Relaxed structures: CoPdZrSi2

The Co and Pd atoms of CoPdZrSi2 were arranged in different patterns on the sites that they share. All patterns used one cell of 15 atoms with 6 of these sites, and the atoms and the lattice relaxed.

CoPdZrSi2 (F222), F222 order, relaxed in PBEsol:
{"group": "F222", "cell": {"a": 5.364, "b": 9.952, "c": 16.073}, "sites": [["Co", "4c", 0.25, 0.25, 0.25], ["Co", "8h", 0.25, 0.25, 0.084], ["Pd", "4d", 0.25, 0.25, 0.75], ["Pd", "8h", 0.25, 0.25, 0.5827], ["Si", "8f", 0, 0.1148, 0.5], ["Si", "16k", 0.0236, 0.1155, 0.1667], ["Zr", "4a", 0, 0, 0], ["Zr", "8g", 0, 0, 0.3333]]}

CoPdZrSi2 (C2), relaxed in PBEsol:
{"group": "C2", "cell": {"a": 5.371, "b": 16.098, "c": 5.648, "beta": 118.38}, "sites": [["Co", "2b", 0, 0.4156, 0.5], ["Co", "2b", 0, 0.7525, 0.5], ["Co", "2b", 0, 0.9153, 0.5], ["Pd", "2b", 0, 0.0819, 0.5], ["Pd", "2b", 0, 0.2523, 0.5], ["Pd", "2b", 0, 0.5822, 0.5], ["Si", "4c", 0.1065, 0.8372, 0.2359], ["Si", "4c", 0.116, 0.492, 0.232], ["Si", "4c", 0.1264, 0.1708, 0.2266], ["Zr", "2a", 0, 0.334, 0], ["Zr", "2a", 0, 0.6694, 0], ["Zr", "2a", 0, 0.997, 0]]}
